Tetragonal Co8CN from first principles

The starting structure is that of Fe4N (P-43m), with Fe replaced by Co and half of the N replaced by C in one ordered arrangement.

How was it computed?
We optimised the atoms and lattice with plane-wave PBEsol in VASP, keeping the symmetry.

Computing times, on virtual CPUs of a shared server
Method | k-points | One run
PBEsol (VASP) | 9×9×5 | 3.2 min on 8 CPUs
One run is the wall time to compute the 10-atom cell from scratch, at fixed geometry with those k-points, plus any analysis of its bands, orbitals and charges, which differs between methods.

A machine-learned potential finds that this structure, once disturbed, distorts and gains at least 217 meV per atom. The density of states is a broadened average over interpolated bands, and can be 20% or more from the value at the Fermi level itself. The formation energy's elemental references include diamond-cubic C. The spins were started parallel, and another order may lie lower.

Where are the atoms?
Tetragonal, P-42m (No. 111), with a = 3.692 Å, c = 7.368 Å
C 1c (0, 0, 1/2)
N 1a (0, 0, 0)
Co 4n (0.271, 0.729, 0.136), 4n (0.276, 0.276, 0.363)

What does the calculation predict?
Formation energy (eV/atom): PBEsol gives 0.352
Spin moment per atom (μB): PBEsol gives 0.74
Volume per atom (Å³): PBEsol gives 10.05
Density of states at E_F (states/eV per atom): PBEsol gives 1.02

It has no band gap in PBEsol, and the states at the Fermi level are mainly Co d. The machine-learned potential MACE-MPA-0 has no result, as it relaxes the crystal to another structure.

What is known of its stability?
In PBEsol it is unstable against its elements.